Relaxed structures: CuZnS2

A uniaxial stress strained CuZnS2 along [100]. Positive strain is tensile. Indices refer to the conventional cell of the ordered crystal (Pmc21). On the hexagonal axes of the simpler crystal in which Cu and Zn aren't told apart, [100] is of the type <11-20>. The atoms and the rest of the lattice relaxed, so that the only stress is the imposed one.

CuZnS2 (Pmc21), -0.75% uniaxial strain along [100], relaxed in PBE (VASP):
{"group": "Pmc2_1", "cell": {"a": 3.699, "b": 6.53, "c": 6.276}, "sites": [["Cu", "2b", 0.5, 0.1662, 0.4956], ["S", "2a", 0, 0.3288, 0.6231], ["S", "2b", 0.5, 0.1579, 0.1337], ["Zn", "2a", 0, 0.3321, 0.9976]]}

CuZnS2 (Pmc21), -1.5% uniaxial strain along [100], relaxed in PBE (VASP):
{"group": "Pmc2_1", "cell": {"a": 3.671, "b": 6.557, "c": 6.282}, "sites": [["Cu", "2b", 0.5, 0.1662, 0.4954], ["S", "2a", 0, 0.3302, 0.6233], ["S", "2b", 0.5, 0.1566, 0.1338], ["Zn", "2a", 0, 0.3322, 0.9975]]}

CuZnS2 (Pmc21), -2.25% uniaxial strain along [100], relaxed in PBE (VASP):
{"group": "Pmc2_1", "cell": {"a": 3.643, "b": 6.582, "c": 6.29}, "sites": [["Cu", "2b", 0.5, 0.1661, 0.495], ["S", "2a", 0, 0.3316, 0.6237], ["S", "2b", 0.5, 0.1554, 0.1339], ["Zn", "2a", 0, 0.3324, 0.9974]]}

CuZnS2 (Pmc21), -2.25% uniaxial strain along [100], other dimensions held, relaxed in PBE (VASP):
{"group": "Pmc2_1", "cell": {"a": 3.643, "b": 6.505, "c": 6.268}, "sites": [["Cu", "2b", 0.5, 0.1661, 0.4947], ["S", "2a", 0, 0.3302, 0.624], ["S", "2b", 0.5, 0.1566, 0.1345], ["Zn", "2a", 0, 0.3323, 0.9967]]}
